Computed properties of ReSnTe4 (P3m1)

This crystal was derived from WSnSe4 (P3m1; itself made from SnS2 by substitution) by replacing Se by Te, then replacing W by Re.

Method
rev-vdW-DF2: plane-wave DFT (VASP), gave the structure
LAK: meta-GGA DFT (VASP), at the rev-vdW-DF2 geometry

Computing times, on virtual CPUs of a shared server
Method | k-points | One run
rev-vdW-DF2 (VASP) | 12×12×3 | 3.5 min on 2 CPUs
LAK (VASP) | 12×12×3 | 11 min on 1 CPU
One run is the wall time to compute the 6-atom cell from scratch, at fixed geometry with those k-points, plus any analysis of its bands, orbitals and charges, which differs between methods.

A machine-learned potential finds that this structure, once disturbed, distorts and gains at least 113 meV per atom. The density of states is a broadened average over interpolated bands, and can be 20% or more from the value at the Fermi level itself.

Structure
The crystal is trigonal (P3m1). Its primitive cell in JSON:
{"lattice_angstrom": [[3.9716, 0.0, 0.0], [-1.9858, 3.4395, 0.0], [0.0, 0.0, 12.4506]], "species": ["Te", "Te", "Te", "Te", "Sn", "Re"], "fractional": [[0.6667, 0.3333, 0.7694], [0.3333, 0.6667, 0.2492], [0.0, 0.0, 0.0113], [0.0, 0.0, 0.4692], [0.3333, 0.6667, 0.6214], [0.6667, 0.3333, 0.1294]]}

Stability
In rev-vdW-DF2 it is unstable against its elements.

Properties
Property | Method and value
Formation energy (eV/atom) | rev-vdW-DF2 gives 0.160
Volume per atom (Å³) | rev-vdW-DF2 gives 28.35
Density of states at E_F (states/eV per atom) | rev-vdW-DF2 gives 0.86, LAK gives 0.77

It has no band gap in rev-vdW-DF2, and the states at the Fermi level are mainly Re d and Te p.